Crystal record: BaAu2HfS4 (I222)

BaAu2HfS4 was modelled from BaAg2HfSe4 (I222) by replacing Ag by Au, then replacing Se by S.

Method
Structure relaxed by HSE06 in the program VASP. Also run on that structure: SCAN (VASP). Relaxed separately: r2SCAN (VASP) and the machine-learned potential PET-OMAD-S.

Computing times, on virtual CPUs of a shared AMD EPYC server
Method | k-points | One run
HSE06 (VASP) | 3×3×3 | 8.7 min on 16 CPUs
r2SCAN (VASP) | 5×5×5 | 4.9 min on 2 CPUs
SCAN (VASP) | 5×5×5 | 12 min on 1 CPU
MS0 (VASP) | 5×5×5 | 8.5 min on 1 CPU
B1WC (VASP) | 3×3×3 | 4.6 min on 12 CPUs
PET-OMAD-S | n/a | under 1 s on 1 CPU
One run is the wall time to compute the 8-atom cell from scratch, at fixed geometry with those k-points, plus any analysis of its bands, orbitals and charges, which differs between methods. Semilocal runs correct the energies, forces and stresses of HSE06 (VASP) for a coarse k-mesh, and a single run's time leaves them out.

The formation energy's elemental references include the S8 molecule. The HSE06 k-mesh is coarse, which can put its gap about 0.05 eV off.

Structure
data_BaAu2HfS4
_symmetry_space_group_name_H-M 'I222'
_symmetry_Int_Tables_number 23
_cell_length_a 6.233
_cell_length_b 8.211
_cell_length_c 8.308
_cell_angle_alpha 90
_cell_angle_beta 90
_cell_angle_gamma 90
loop_
_atom_site_label
_atom_site_fract_x
_atom_site_fract_y
_atom_site_fract_z
S1 0.2971 0.1717 0.3214
Au1 0 0 0.3274
Ba1 0.5 0 0
Hf1 0 0.5 0

Stability
At 0 K, PET-OMAD-S finds no imaginary vibration in a supercell of 64 atoms.

Properties
Property | Method and value
Band gap (eV) | HSE06 gives 2.08, r2SCAN gives 1.52, SCAN gives 1.54
Formation energy (eV/atom) | HSE06 gives −1.230, r2SCAN gives −1.303, PET-OMAD-S gives −1.099
Volume per atom (Å³) | HSE06 gives 26.57, r2SCAN gives 26.19, PET-OMAD-S gives 24.62
Bulk modulus (GPa) | PET-OMAD-S gives 37
Harmonic-mean electron mass (m_e) | r2SCAN gives 0.545
Harmonic-mean hole mass (m_e) | r2SCAN gives 0.60

In HSE06 the gap is indirect. PBEsol in the program GPAW disagrees on the band gap, giving 0.93 eV.